Computed properties of Pt2CuB (P-3m1)

This crystal was derived from Pt2AgB (P-3m1) by replacing Ag by Cu.

Method
PBEsol: plane-wave DFT (our DFT code), gave the structure
HSE06: hybrid DFT (our DFT code), relaxed for itself

Computing times, on virtual CPUs of a shared AMD EPYC server
Method | k-points | One run
PBEsol (our DFT code) | 14×14×6 | 19 s on 1 CPU
r2SCAN (our DFT code) | 14×14×6 | 21 s on 1 CPU
mBEEF (VASP) | 14×14×6 | not given
HSE06 (our DFT code) | 11×11×5 | 25 s on 4 CPUs
HSE12s (our DFT code) | 11×11×5 | 21 s on 4 CPUs
One run is the wall time to compute the 4-atom cell from scratch, at fixed geometry with those k-points, plus any analysis of its bands, orbitals and charges, which differs between methods.

The plasma energy is the unscreened one, from the bands' slopes on the Fermi surface, which was sampled on a fine grid of its own, and not on the k-mesh. It is not the plasmon's energy, which is shifted by transitions between bands. Among metals that have been measured, Drude fits to optical data mostly come within 10% of such values for simple and noble metals. They are up to about 40% lower for transition metals and their compounds, and lower still for strongly correlated ones. The mean over directions is a root mean square. Spin-orbit coupling can matter with Pt: in tests on metals with 5d elements, it lowered the plasma energy by 5% typically and 17% at most. The product ρλ of resistivity and mean free path follows from the Fermi surface alone, which was sampled on a fine grid of its own, and not on the k-mesh. It assumes one mean free path λ for all electrons, and gives neither ρ nor λ by itself. The smaller it is, the less resistivity a thin film's or wire's surfaces add. As a guide to real films it is rough: among metals that have been measured, fits to resistivity against thickness match it for some, and are larger for most, at times tenfold. The mean over directions is a harmonic one, and can be far from the value in any one direction: here the values in the basal plane and along c differ by a factor of up to 1.7. Spin-orbit coupling can matter with Pt: in tests on W and Pt, it raised ρλ by 10 to 25%. HSE06 tends to make a metal's bands too wide and its moments too large, so a GGA is often nearer to measurement.

Structure
The crystal is trigonal (P-3m1). Its primitive cell in fractional coordinates:
a, b, c = 3.266, 3.266, 5.599 Å; α, β, γ = 90°, 90°, 120°
B 0 0 0.5
Cu 0 0 0
Pt 0.3333 0.6667 0.3113
Pt 0.6667 0.3333 0.6887

Stability
At 0 K, PBEsol finds an imaginary vibration in a supercell of 200 atoms, which may only come from too few k-points, though r2SCAN in our DFT code finds no imaginary vibration at the zone centre.

Properties
Formation energy (eV/atom): PBEsol gives −0.087, HSE06 gives −0.203
Volume per atom (Å³): PBEsol gives 12.93, HSE06 gives 13.16
Drude plasma energy (mean over directions), in eV: PBEsol gives 5.27
Resistivity times mean free path, ρλ (mean over directions), in 10⁻¹⁶ Ω m²: PBEsol gives 15.2

It has no band gap in PBEsol. It has none in HSE06 or HSE12s either.